Relaxed structures: HfTaCN

Films of HfTaCN with (11-20) faces were cut to different thicknesses. Each has the bulk's composition, and bare surfaces. The in-plane lattice was held at the bulk's, and all atoms relaxed.

HfTaCN (P3m1), relaxed in r2SCAN+D3(BJ):
{"group": "P3m1", "cell": {"a": 3.1, "c": 5.417}, "sites": [["C", "1a", 0, 0, 0.4924], ["Hf", "1c", "2/3", "1/3", 0.7425], ["N", "1a", 0, 0, 0.0069], ["Ta", "1b", "1/3", "2/3", 0.2582]]}

The (11-20) surface of HfTaCN (P3m1), 4.6 Å film, relaxed in r2SCAN:
12
Lattice="5.4362 0 0 0 5.3868 0 0 0 16.0953" pbc="T T F"
C 2.763 2.685 6.525
Hf 1.304 4.24 6.531
N 5.426 2.679 6.623
Ta 4.099 1.202 6.662
Hf 1.392 1.717 8.048
Ta 3.993 3.664 8.048
N 0.007 5.332 8.048
C 2.759 5.383 8.048
Ta 4.099 1.202 9.433
N 5.426 2.679 9.472
C 2.763 2.685 9.571
Hf 1.304 4.24 9.564

The (11-20) surface of HfTaCN (P3m1), 4.6 Å film, relaxed in PBEsol:
12
Lattice="5.3953 0 0 0 5.3626 0 0 0 16.0953" pbc="T T F"
C 2.741 2.672 6.533
Hf 1.3 4.242 6.53
N 5.383 2.675 6.617
Ta 4.073 1.171 6.67
Hf 1.375 1.709 8.048
Ta 3.975 3.648 8.048
N 0 5.31 8.048
C 2.725 5.349 8.048
Ta 4.073 1.171 9.425
N 5.383 2.675 9.478
C 2.741 2.672 9.562
Hf 1.3 4.242 9.566

The (11-20) surface of HfTaCN (P3m1), 4.6 Å film, relaxed in r2SCAN+D3(BJ):
12
Lattice="5.4172 0 0 0 5.37 0 0 0 16.0953" pbc="T T F"
C 2.752 2.675 6.52
Hf 1.3 4.234 6.523
N 5.409 2.673 6.62
Ta 4.085 1.19 6.66
Hf 1.385 1.715 8.048
Ta 3.981 3.649 8.048
N 0.006 5.317 8.048
C 2.748 5.366 8.048
Ta 4.085 1.19 9.435
N 5.409 2.673 9.475
C 2.752 2.675 9.575
Hf 1.3 4.234 9.572

The (11-20) surface of HfTaCN (P3m1), 6.2 Å film, relaxed in r2SCAN:
16
Lattice="5.4362 0 0 0 5.3868 0 0 0 17.6429" pbc="T T F"
Hf 1.349 4.228 6.464
C 2.742 2.679 6.569
Ta 4.079 1.17 6.707
N 5.421 2.717 6.701
C 2.755 5.382 7.936
N 5.42 5.369 7.939
Hf 1.386 1.733 8.049
Ta 4.03 3.656 8.035
Ta 4.03 0.963 9.608
Hf 1.386 4.427 9.594
C 2.755 2.689 9.707
N 5.42 2.676 9.703
N 5.421 0.024 10.942
Ta 4.079 3.863 10.935
C 2.742 5.372 11.074
Hf 1.349 1.534 11.179

The (11-20) surface of HfTaCN (P3m1), 6.2 Å film, relaxed in PBEsol:
16
Lattice="5.3953 0 0 0 5.3626 0 0 0 17.6429" pbc="T T F"
Hf 1.338 4.235 6.477
C 2.725 2.675 6.574
Ta 4.052 1.146 6.706
N 5.377 2.704 6.684
Hf 1.368 1.722 8.041
Ta 4.011 3.636 8.044
N 5.375 5.343 7.969
C 2.73 5.352 7.958
Ta 4.011 0.955 9.598
Hf 1.368 4.403 9.602
C 2.73 2.671 9.685
N 5.375 2.662 9.674
Ta 4.052 3.827 10.937
N 5.377 0.023 10.959
C 2.725 5.356 11.069
Hf 1.338 1.553 11.166

The (11-20) surface of HfTaCN (P3m1), 6.2 Å film, relaxed in r2SCAN+D3(BJ):
16
Lattice="5.4172 0 0 0 5.37 0 0 0 17.6429" pbc="T T F"
Hf 1.346 4.222 6.454
C 2.731 2.671 6.565
Ta 4.066 1.16 6.703
N 5.404 2.71 6.697
C 2.743 5.364 7.939
N 5.4 5.353 7.947
Hf 1.38 1.729 8.048
Ta 4.017 3.641 8.038
Ta 4.017 0.956 9.605
Hf 1.38 4.414 9.595
C 2.743 2.679 9.704
N 5.4 2.668 9.696
N 5.404 0.025 10.946
Ta 4.066 3.845 10.94
C 2.731 5.356 11.078
Hf 1.346 1.537 11.189

The (11-20) surface of HfTaCN (P3m1), 7.7 Å film, relaxed in r2SCAN:
20
Lattice="5.4362 0 0 0 5.3868 0 0 0 19.1906" pbc="T T F"
Hf 1.35 4.226 6.433
C 2.756 2.682 6.536
Ta 4.104 1.158 6.694
N 5.429 2.708 6.693
C 2.733 5.368 7.923
N 5.404 0.001 8.026
Hf 1.407 1.748 8.019
Ta 4.017 3.629 8.054
Ta 4.024 0.935 9.595
C 2.758 2.706 9.595
N 5.395 2.712 9.595
Hf 1.377 4.472 9.595
Ta 4.017 3.629 11.137
N 5.404 0.001 11.165
Hf 1.407 1.748 11.171
C 2.733 5.368 11.267
Ta 4.104 1.158 12.497
N 5.429 2.708 12.497
C 2.756 2.682 12.654
Hf 1.35 4.226 12.757

The (11-20) surface of HfTaCN (P3m1), 7.7 Å film, relaxed in PBEsol:
20
Lattice="5.3953 0 0 0 5.3626 0 0 0 19.1906" pbc="T T F"
C 2.739 2.678 6.545
Hf 1.331 4.234 6.463
Ta 4.07 1.135 6.694
N 5.382 2.694 6.682
Hf 1.389 1.742 8.024
C 2.717 5.346 7.954
N 5.365 5.356 8.038
Ta 3.994 3.612 8.058
Ta 4.008 0.927 9.595
C 2.737 2.687 9.595
N 5.357 2.694 9.595
Hf 1.366 4.451 9.595
Ta 3.994 3.612 11.132
Hf 1.389 1.742 11.167
C 2.717 5.346 11.236
N 5.365 5.356 11.153
Ta 4.07 1.135 12.496
N 5.382 2.694 12.509
C 2.739 2.678 12.646
Hf 1.331 4.234 12.728

The (11-20) surface of HfTaCN (P3m1), 7.7 Å film, relaxed in r2SCAN+D3(BJ):
20
Lattice="5.4172 0 0 0 5.37 0 0 0 19.1906" pbc="T T F"
Hf 1.345 4.221 6.428
C 2.745 2.674 6.534
Ta 4.09 1.149 6.692
N 5.411 2.701 6.692
C 2.723 5.351 7.927
N 5.385 0 8.029
Hf 1.402 1.743 8.021
Ta 4.004 3.617 8.055
Ta 4.01 0.928 9.595
C 2.747 2.697 9.595
N 5.377 2.702 9.595
Hf 1.372 4.459 9.595
Ta 4.004 3.617 11.136
N 5.385 0 11.161
Hf 1.402 1.743 11.17
C 2.723 5.351 11.264
Ta 4.09 1.149 12.499
N 5.411 2.701 12.499
C 2.745 2.674 12.656
Hf 1.345 4.221 12.763

The (11-20) surface of HfTaCN (P3m1), 9.3 Å film, relaxed in r2SCAN:
24
Lattice="5.4362 0 0 0 5.3868 0 0 0 20.7382" pbc="T T F"
Hf 1.356 4.226 6.42
C 2.761 2.686 6.533
Ta 4.106 1.155 6.687
N 5.432 2.715 6.691
C 2.747 5.371 7.924
Hf 1.405 1.753 8.007
N 5.403 5.384 8.016
Ta 4.021 3.614 8.055
Ta 4.02 0.922 9.592
C 2.742 2.695 9.601
N 5.389 2.712 9.645
Hf 1.39 4.474 9.554
C 2.742 0.001 11.137
N 5.389 0.019 11.093
Ta 4.02 3.615 11.146
Hf 1.39 1.781 11.184
Ta 4.021 0.921 12.683
N 5.403 2.691 12.722
Hf 1.405 4.446 12.732
C 2.747 2.678 12.814
N 5.432 0.021 14.048
Ta 4.106 3.849 14.051
C 2.761 5.38 14.205
Hf 1.356 1.533 14.319

The (11-20) surface of HfTaCN (P3m1), 9.3 Å film, relaxed in PBEsol:
24
Lattice="5.3953 0 0 0 5.3626 0 0 0 20.7382" pbc="T T F"
C 2.743 2.681 6.544
Hf 1.336 4.235 6.453
Ta 4.072 1.132 6.69
N 5.384 2.701 6.679
Hf 1.385 1.745 8.017
C 2.728 5.348 7.954
N 5.363 5.352 8.03
Ta 3.999 3.601 8.06
Ta 4.001 0.915 9.592
C 2.728 2.682 9.602
N 5.349 2.695 9.639
Hf 1.378 4.453 9.567
C 2.728 0 11.136
N 5.349 0.014 11.099
Ta 4.001 3.596 11.146
Hf 1.378 1.772 11.171
Ta 3.999 0.919 12.678
N 5.363 2.671 12.708
Hf 1.385 4.426 12.721
C 2.728 2.666 12.784
Ta 4.072 3.813 14.048
N 5.384 0.02 14.059
C 2.743 0 14.194
Hf 1.336 1.553 14.285

The (11-20) surface of HfTaCN (P3m1), 9.3 Å film, relaxed in r2SCAN+D3(BJ):
24
Lattice="5.4172 0 0 0 5.37 0 0 0 20.7382" pbc="T T F"
Hf 1.352 4.221 6.417
C 2.751 2.678 6.533
Ta 4.092 1.146 6.687
N 5.413 2.708 6.691
C 2.736 5.354 7.93
Hf 1.399 1.748 8.01
N 5.384 5.367 8.021
Ta 4.009 3.603 8.058
Ta 4.006 0.917 9.593
C 2.732 2.686 9.601
N 5.371 2.702 9.644
Hf 1.385 4.461 9.557
C 2.732 0.001 11.137
N 5.371 0.017 11.095
Ta 4.006 3.602 11.145
Hf 1.385 1.776 11.181
Ta 4.009 0.918 12.68
N 5.384 2.682 12.718
Hf 1.399 4.433 12.728
C 2.736 2.669 12.809
N 5.413 0.023 14.048
Ta 4.092 3.831 14.051
C 2.751 5.363 14.205
Hf 1.352 1.536 14.321
